Relaxed structures: TaMoN

Films of TaMoN with (101) faces were cut to different thicknesses. Each has the bulk's composition, and bare surfaces. The in-plane lattice was held at the bulk's, and all atoms relaxed.

The (101) surface of TaMoN (P4/nmm), 5.7 Å film, relaxed in r2SCAN:
12
Lattice="8.3969 0 0 0 3.0772 0 0 0 18.2103" pbc="T T F"
Ta 6.314 1.539 6.762
Mo 3.774 0 7.248
N 8.211 1.539 7.388
N 5.845 0 8.084
Mo 1.843 1.539 8.085
Ta 7.933 0 8.894
Ta 4.881 1.539 9.317
Mo 2.575 0 10.125
N 6.969 1.539 10.126
N 4.604 0 10.822
Mo 0.643 1.539 10.962
Ta 6.5 0 11.448

The (101) surface of TaMoN (P4/nmm), 5.7 Å film, relaxed in PBEsol:
12
Lattice="8.332 0 0 0 3.0659 0 0 0 18.2103" pbc="T T F"
Ta 6.263 1.533 6.775
Mo 3.762 0 7.257
N 8.18 1.533 7.379
N 5.789 0 8.08
Mo 1.823 1.533 8.095
Ta 7.851 0 8.875
Ta 4.865 1.533 9.336
Mo 2.56 0 10.116
N 6.926 1.533 10.13
N 4.536 0 10.831
Mo 0.621 1.533 10.953
Ta 6.453 0 11.435

The (101) surface of TaMoN (P4/nmm), 8.6 Å film, relaxed in r2SCAN:
18
Lattice="8.3969 0 0 0 3.0772 0 0 0 21.0611" pbc="T T F"
Ta 6.254 1.539 6.802
Mo 3.757 0 7.279
N 8.165 1.539 7.405
Mo 1.824 1.539 8.005
N 5.865 0 8.129
Ta 7.962 0 8.878
Ta 4.921 1.539 9.335
Mo 2.598 0 10.05
N 7.038 1.539 10.198
N 4.639 0 10.863
Mo 0.682 1.539 11.011
Ta 6.757 0 11.726
Ta 3.715 1.539 12.183
N 5.813 1.539 12.932
Mo 1.457 0 13.056
N 3.513 0 13.656
Mo 7.92 1.539 13.783
Ta 5.424 0 14.259

The (101) surface of TaMoN (P4/nmm), 8.6 Å film, relaxed in PBEsol:
18
Lattice="8.332 0 0 0 3.0659 0 0 0 21.0611" pbc="T T F"
Ta 6.229 1.533 6.819
Mo 3.751 0 7.284
N 8.148 1.533 7.387
Mo 1.814 1.533 8.025
N 5.806 0 8.127
Ta 7.882 0 8.872
Ta 4.904 1.533 9.358
Mo 2.583 0 10.046
N 6.995 1.533 10.204
N 4.593 0 10.857
Mo 0.673 1.533 11.015
Ta 6.683 0 11.703
Ta 3.705 1.533 12.189
N 5.781 1.533 12.935
Mo 1.441 0 13.036
N 3.439 0 13.674
Mo 7.837 1.533 13.777
Ta 5.358 0 14.242

The (101) surface of TaMoN (P4/nmm), 11.4 Å film, relaxed in r2SCAN:
24
Lattice="8.3969 0 0 0 3.0772 0 0 0 23.9118" pbc="T T F"
Ta 6.267 1.539 6.795
Mo 3.758 0 7.26
N 8.167 1.539 7.39
Mo 1.816 1.539 7.985
N 5.843 0 8.131
Ta 7.927 0 8.888
Ta 4.909 1.539 9.327
Mo 2.609 0 10.033
N 7.015 1.539 10.209
N 4.644 0 10.888
Mo 0.671 1.539 10.973
Ta 6.787 0 11.724
Ta 3.754 1.539 12.187
Mo 1.473 0 12.939
N 5.897 1.539 13.024
N 3.526 0 13.703
Mo 7.932 1.539 13.879
Ta 5.631 0 14.584
Ta 2.613 1.539 15.024
N 4.697 1.539 15.781
Mo 0.328 0 15.926
N 2.373 0 16.522
Mo 6.783 1.539 16.652
Ta 4.274 0 17.117

The (101) surface of TaMoN (P4/nmm), 11.4 Å film, relaxed in PBEsol:
24
Lattice="8.332 0 0 0 3.0659 0 0 0 23.9118" pbc="T T F"
Ta 6.26 1.533 6.823
Mo 3.744 0 7.277
N 8.165 1.533 7.378
Mo 1.81 1.533 8.009
N 5.788 0 8.13
Ta 7.844 0 8.901
Ta 4.894 1.533 9.352
Mo 2.597 0 10.04
N 6.976 1.533 10.211
N 4.602 0 10.884
Mo 0.67 1.533 10.979
Ta 6.717 0 11.707
Ta 3.743 1.533 12.205
Mo 1.457 0 12.933
N 5.857 1.533 13.028
N 3.483 0 13.701
Mo 7.862 1.533 13.872
Ta 5.566 0 14.56
Ta 2.615 1.533 15.011
N 4.672 1.533 15.781
Mo 0.317 0 15.902
N 2.294 0 16.534
Mo 6.715 1.533 16.635
Ta 4.2 0 17.088
